Computed properties of Ir2GaGe (Pmc21)

Ir2GaGe was modelled from IrSi (Pnma) by replacing Si by Ga, then making a 1 + 1 superlattice of Ga and Ge (010) planes.

How was it computed?
VASP relaxed the cell in r2SCAN, with PBE PAW potentials (Ga_d, Ge_d, Ir), a 500 eV cutoff, Gaussian smearing of 0.1 eV. That geometry also served for LDA (GPAW). A copy was also relaxed with PBEsol (VASP) and the machine-learned potential PET-OMat-S.

Computing times, on virtual CPUs of a shared Intel Xeon server
Method | k-points | One run
r2SCAN (VASP) | 13×6×6 | not given
r2SCAN (GPAW) | 13×6×6 | 3.8 min on 8 CPUs
PBEsol (VASP) | 13×6×6 | not given
LDA (GPAW) | 13×6×6 | 3.9 min on 2 CPUs
LAK (VASP) | 13×6×6 | not given
MS-B86bl (VASP) | 13×6×6 | not given
PET-OMat-S | n/a | under 1 s on 1 CPU
One run is the wall time to compute the 8-atom cell from scratch, at fixed geometry with those k-points, plus any analysis of its bands, orbitals and charges, which differs between methods.

The density of states is a broadened average over interpolated bands, and can be 20% or more from the value at the Fermi level itself.

What does the calculation predict?
Property | Method and value
Formation energy (eV/atom) | r2SCAN gives −0.358, PBEsol gives −0.316, PET-OMat-S gives −0.293
Volume per atom (Å³) | r2SCAN gives 15.03, PBEsol gives 14.82, PET-OMat-S gives 15.50
Bulk modulus (GPa) | PET-OMat-S gives 177
Density of states within 0.4 eV of E_F (states/eV per atom) | r2SCAN gives 0.30, PBEsol gives 0.33, LDA gives 0.35

It has no band gap in r2SCAN, and the states at the Fermi level are mainly Ir d.

What is known of its stability?
At 0 K, PET-OMat-S finds no imaginary vibration in a supercell of 16 atoms.

Where are the atoms?
The crystal is orthorhombic (Pmc21). Its primitive cell in fractional coordinates:
a, b, c = 3.051, 5.892, 6.687 Å; α, β, γ = 90°, 90°, 90°
Ge 0.75 0.3048 0.951
Ge 0.75 0.8048 0.549
Ga 0.25 0.6975 0.0524
Ga 0.25 0.1975 0.4476
Ir 0.75 0.4939 0.2922
Ir 0.25 0.5038 0.7072
Ir 0.25 0.0038 0.7928
Ir 0.75 0.9939 0.2078